Relaxed structures: MoAl4

In MoAl4, one Al atom in 24 (site 1 of 7) was replaced by Zn or Ge. All runs used one cell of 30 atoms, in which the atoms and the lattice relaxed.

Zn substituting for Al (site 1 of 7) in MoAl4 (Cm), 1 in 24, relaxed in r2SCAN:
30
Lattice="4.369 0.0005 5.1361 -6.1246 0 5.0852 2.623 -8.8411 0.0122" pbc="T T T"
Al 1.511 -6.629 0.953
Al 1.496 -1.36 1.544
Al 1.163 -4.121 2.114
Al -1.244 0 2.453
Mo 0.243 -6.424 3.382
Mo -2.379 -2.411 3.369
Mo 2.88 -2.43 3.404
Al -2.404 -6.755 3.946
Al 2.844 -6.793 3.975
Al 0.222 -2.053 3.965
Al -0.82 -8.839 4.3
Zn 1.795 -0.002 4.28
Al -3.615 -4.4 4.689
Al -0.989 -4.426 4.697
Al 1.634 -4.413 4.708
Al 4.256 -4.442 4.725
Mo -0.93 0 5.113
Al 0.615 -6.63 6.063
Al -2.004 -2.213 6.053
Al 3.252 -2.208 6.073
Al -2.005 -7.485 6.644
Al 3.245 -7.485 6.645
Al 0.621 -1.351 6.635
Al -2.339 -4.725 7.215
Al 2.908 -4.715 7.236
Al 0.285 -4.12 7.226
Al -2.169 0 7.557
Mo -0.62 -6.418 8.502
Al -0.661 -2.08 9.066
Mo 0.866 -8.839 10.223

Zn substituting for Al (site 1 of 7) in MoAl4 (Cm), 1 in 24, relaxed in PBEsol:
30
Lattice="4.3561 0.0002 5.1251 -6.1303 -0.0001 5.0946 2.6214 -8.831 0.0075" pbc="T T T"
Al 1.469 -6.645 0.934
Al 1.47 -1.359 1.555
Al 1.194 -4.135 2.106
Al -1.247 0 2.458
Mo 0.242 -6.414 3.376
Mo -2.378 -2.411 3.368
Mo 2.875 -2.431 3.389
Al 2.843 -6.788 3.973
Al -2.408 -6.746 3.952
Al 0.223 -2.047 3.968
Al -0.824 -8.829 4.303
Zn 1.798 -0.001 4.296
Al -3.617 -4.397 4.692
Al -0.993 -4.417 4.695
Al 1.628 -4.412 4.701
Al 4.247 -4.434 4.713
Mo -0.941 0 5.11
Al 0.571 -6.639 6.049
Al -2.046 -2.193 6.044
Al 3.2 -2.185 6.049
Al 3.208 -7.478 6.65
Al 0.588 -1.349 6.643
Al -2.039 -7.477 6.66
Al -2.314 -4.704 7.21
Al 2.929 -4.693 7.221
Al 0.307 -4.131 7.216
Al -2.173 0 7.568
Mo -0.632 -6.407 8.492
Al -0.675 -2.079 9.065
Mo 0.846 -8.83 10.216

Zn substituting for Al (site 1 of 7) in MoAl4 (Cm), 1 in 24, relaxed in HSE06:
30
Lattice="4.3545 0.0011 5.1338 -6.1416 0.0001 5.1148 2.6232 -8.8494 0.0036" pbc="T T T"
Al 1.452 -6.683 0.92
Al 1.452 -1.363 1.577
Al 1.225 -4.166 2.102
Al -1.246 -0.001 2.483
Mo 0.231 -6.425 3.371
Mo -2.391 -2.42 3.366
Mo 2.874 -2.435 3.384
Al -2.408 -6.769 3.98
Al 2.832 -6.805 3.993
Al 0.212 -2.048 3.993
Al -3.44 0.001 4.332
Zn 1.797 -0.001 4.297
Al -3.623 -4.418 4.695
Al -0.998 -4.417 4.695
Al 1.626 -4.428 4.697
Al 4.249 -4.434 4.706
Mo -3.5 -8.847 5.118
Mo -0.934 0 5.141
Al 0.54 -6.679 6.041
Al -2.08 -2.171 6.041
Al 3.179 -2.162 6.044
Al -2.065 -7.49 6.697
Al 3.182 -7.491 6.685
Al 0.559 -1.352 6.683
Al -2.293 -4.689 7.223
Al 2.954 -4.677 7.231
Al 0.329 -4.163 7.229
Al -2.19 0 7.59
Mo -0.643 -6.42 8.503
Al -0.681 -2.073 9.106

Ge substituting for Al (site 1 of 7) in MoAl4 (Cm), 1 in 24, relaxed in r2SCAN:
30
Lattice="4.3335 -0.0007 5.1336 -6.127 0 5.1274 2.6157 -8.829 0.0022" pbc="T T T"
Al 1.495 -6.596 0.971
Al 1.494 -1.361 1.504
Al 1.154 -4.114 2.124
Al -1.28 0.001 2.464
Mo 0.226 -6.408 3.397
Mo -2.393 -2.421 3.396
Mo 2.829 -2.394 3.396
Al -2.43 -6.759 3.954
Al 2.815 -6.742 3.965
Al 0.198 -2.083 3.96
Ge 4.416 -8.828 4.311
Al -3.422 -0.001 4.32
Al -3.632 -4.401 4.718
Al -1.017 -4.435 4.73
Al 1.601 -4.384 4.736
Al 4.215 -4.438 4.727
Mo -0.862 0 5.123
Mo 4.294 -0.001 5.123
Al 0.588 -6.631 6.071
Al -2.032 -2.201 6.069
Al 3.217 -2.232 6.103
Al -2.019 -7.462 6.631
Al 3.196 -7.461 6.696
Al 0.579 -1.376 6.69
Al -2.357 -4.701 7.246
Al 0.26 -4.14 7.245
Al 2.875 -4.706 7.253
Al -2.124 -0.001 7.567
Mo -0.685 -6.434 8.527
Al -0.711 -2.075 9.087

Ge substituting for Al (site 1 of 7) in MoAl4 (Cm), 1 in 24, relaxed in PBEsol:
30
Lattice="4.323 -0.0005 5.1248 -6.1265 -0.0001 5.1309 2.6128 -8.8239 -0.0009" pbc="T T T"
Al 1.46 -6.607 0.956
Al 1.466 -1.359 1.519
Al 1.18 -4.124 2.114
Al 1.345 -8.823 2.468
Mo 0.227 -6.403 3.391
Mo -2.389 -2.422 3.393
Mo 2.827 -2.395 3.388
Al -2.427 -6.755 3.958
Al 2.81 -6.735 3.964
Al 0.196 -2.085 3.962
Ge 4.412 -8.823 4.309
Al -3.416 -0.001 4.323
Al -3.631 -4.402 4.719
Al -1.018 -4.43 4.727
Al 1.596 -4.386 4.729
Al 4.208 -4.43 4.718
Mo -0.868 0 5.118
Mo 4.281 -0.001 5.112
Al 0.551 -6.644 6.058
Al -2.064 -2.183 6.058
Al 3.174 -2.215 6.083
Al -2.05 -7.459 6.647
Al 3.174 -7.456 6.691
Al 0.559 -1.376 6.689
Al -2.333 -4.685 7.238
Al 2.892 -4.693 7.239
Al 0.28 -4.149 7.235
Al -2.122 -0.001 7.572
Mo -0.69 -6.429 8.519
Al -0.715 -2.074 9.085

Ge substituting for Al (site 1 of 7) in MoAl4 (Cm), 1 in 24, relaxed in HSE06:
30
Lattice="4.3211 -0.0007 5.1295 -6.1298 -0.0001 5.1405 2.6133 -8.8451 -0.0019" pbc="T T T"
Al 1.44 -6.647 0.939
Al 1.454 -1.364 1.536
Al 1.199 -4.155 2.114
Al 1.347 -8.844 2.486
Mo 0.219 -6.411 3.385
Mo -2.398 -2.436 3.388
Mo 2.819 -2.408 3.381
Al -2.43 -6.785 3.972
Al 2.807 -6.762 3.975
Al 0.193 -2.079 3.974
Ge 4.424 -8.844 4.326
Al -3.404 -0.001 4.338
Al -3.631 -4.418 4.715
Al -1.018 -4.435 4.723
Al 1.596 -4.404 4.722
Al 4.208 -4.434 4.71
Mo -0.854 0 5.139
Mo 4.297 -0.001 5.13
Al 0.532 -6.688 6.048
Al -2.084 -2.162 6.049
Al 3.151 -2.195 6.071
Al -2.065 -7.476 6.674
Al 3.161 -7.472 6.714
Al 0.546 -1.381 6.714
Al -2.317 -4.674 7.246
Al 2.909 -4.682 7.245
Al 0.295 -4.181 7.241
Al -2.13 -0.002 7.597
Mo -0.701 -6.436 8.522
Al -0.722 -2.066 9.104
